Relaxed structures: PrAlO3

Films of PrAlO3 with (11-20) faces were cut to different thicknesses. Each has the bulk's composition, and bare surfaces. The in-plane lattice was held at the bulk's, and all atoms relaxed.

PrAlO3 (R-3c), spin-polarized, relaxed in PBEsol:
{"group": "R-3c", "cell": {"a": 5.317, "c": 12.836}, "sites": [["Al", "6b", 0, 0, 0], ["O", "18e", 0, 0.4535, 0.25], ["Pr", "6a", 0, 0, 0.25]]}

The (11-20) surface of PrAlO3 (R-3c), 5.3 Å film, spin-polarized, relaxed in PBEsol:
20
Lattice="5.2659 0 0 -0.1019 7.4824 0 0 0 18.0693" pbc="T T F"
O 4.281 0.004 6.754
O 0.934 3.737 6.754
Pr -0.025 1.871 7.612
Pr -0.076 5.612 7.613
O 2.607 1.871 7.734
O 2.557 5.612 7.774
Al 2.841 0.002 7.864
Al 2.374 3.74 7.864
O 1.135 0.005 8.609
O 4.08 3.737 8.609
O 3.768 0.005 9.461
O 1.447 3.737 9.461
Al 0.208 0.002 10.205
Al 5.007 3.74 10.205
O -0.025 1.871 10.335
O -0.076 5.612 10.295
Pr 2.607 1.871 10.457
Pr 2.557 5.612 10.456
O 1.649 0.004 11.315
O 3.566 3.737 11.315
